Tetragonal CoPt2Al5 from first principles

This crystal was modelled from CoPt2Ni5 (I4/mmm) by replacing Ni by Al.

Method
VASP relaxed the cell in r2SCAN, with PBE PAW potentials (Al, Co, Pt), a 500 eV cutoff, Gaussian smearing of 0.1 eV. A copy was also relaxed with the machine-learned potential MACE-MPA-0.

Computing times, on virtual CPUs of a shared Intel Xeon server
Method | k-points | One run
r2SCAN (VASP) | 9×9×9 | not given
MACE-MPA-0 | n/a | under 1 s on 1 CPU
PBEsol+DMFT (w2dynamics) | 10×10×10 | 5.2 min on 8 CPUs
One run is the wall time to compute the 8-atom cell from scratch, at fixed geometry with those k-points, plus any analysis of its bands, orbitals and charges, which differs between methods. DMFT's k-points and times are for primitive cells, which can have fewer atoms, and one run covers its bands and all the iterations of its loop.

The properties listed below are for a state with no moment on Co. The density of states is a broadened average over interpolated bands, and can be 20% or more from the value at the Fermi level itself.

Properties
Property | r2SCAN | MACE-MPA-0
Formation energy (eV/atom) | −0.582 | −0.554
Volume per atom (Å³) | 14.11 | 14.33
Bulk modulus (GPa) | n/a | 146
Density of states at E_F (states/eV per atom) | 0.35 | n/a

It has no band gap in r2SCAN, and the states at the Fermi level are mainly Co d and Pt d. Dynamical mean-field theory (PBEsol+DMFT in w2dynamics; U = 7.3 eV and J = 0.88 eV on Co d) describes the paramagnet at 600 K. Such results depend on U and J. The paramagnet is a Fermi liquid. It has a mass enhancement of 1.1 and no large unscreened d moment.

Stability
At 0 K, MACE-MPA-0 finds no imaginary vibration in a supercell of 32 atoms.

Structure
data_CoPt2Al5
_symmetry_space_group_name_H-M 'I4/mmm'
_symmetry_Int_Tables_number 139
_cell_length_a 3.87
_cell_length_b 3.87
_cell_length_c 15.067
_cell_angle_alpha 90
_cell_angle_beta 90
_cell_angle_gamma 90
loop_
_atom_site_label
_atom_site_fract_x
_atom_site_fract_y
_atom_site_fract_z
Co1 0 0 0
Al1 0 0 0.5
Al2 0 0.5 0.1219
Pt1 0 0 0.2711